Relaxed structures: CdMgTe2

Films of CdMgTe2 with (11-20) faces were cut to different thicknesses. Each has the bulk's composition, and bare surfaces. The in-plane lattice was held at the bulk's, and all atoms relaxed.

The (11-20) surface of CdMgTe2 (P3m1), 4.6 Å film, relaxed in PBE (Quantum ESPRESSO):
8
Lattice="7.584 0 0 0 8.0489 0 0 0 15.3217" pbc="T T F"
Te 1.116 5.364 6.237
Te 4.85 2.696 6.299
Cd 7.453 3.072 7.288
Mg 3.646 4.966 7.284
Mg 3.646 0.942 8.037
Cd 7.453 7.096 8.034
Te 4.85 6.72 9.022
Te 1.116 1.34 9.085

The (11-20) surface of CdMgTe2 (P3m1), 7.0 Å film, relaxed in PBE (Quantum ESPRESSO):
12
Lattice="7.584 0 0 0 8.0489 0 0 0 17.6434" pbc="T T F"
Te 1.012 5.543 6.293
Te 4.739 2.522 6.359
Cd 7.387 3.124 6.98
Mg 3.611 4.945 6.977
Te 1.094 1.358 8.822
Mg 3.985 1.389 8.822
Cd 0.208 6.608 8.822
Te 4.824 6.67 8.822
Cd 7.387 3.124 10.664
Mg 3.611 4.945 10.667
Te 4.739 2.522 11.284
Te 1.012 5.543 11.351

The (11-20) surface of CdMgTe2 (P3m1), 9.3 Å film, relaxed in PBE (Quantum ESPRESSO):
16
Lattice="7.584 0 0 0 8.0489 0 0 0 19.965" pbc="T T F"
Te 4.725 2.577 6.33
Te 1.004 5.492 6.25
Cd 7.345 3.14 7.093
Mg 3.541 4.915 7.145
Mg 3.935 1.358 8.696
Cd 0.124 6.666 8.669
Te 1.073 1.353 8.871
Te 4.797 6.695 8.889
Te 4.797 2.671 11.076
Te 1.073 5.377 11.094
Cd 0.124 2.642 11.296
Mg 3.935 5.383 11.269
Mg 3.541 0.89 12.82
Cd 7.345 7.165 12.872
Te 4.725 6.602 13.635
Te 1.004 1.467 13.715
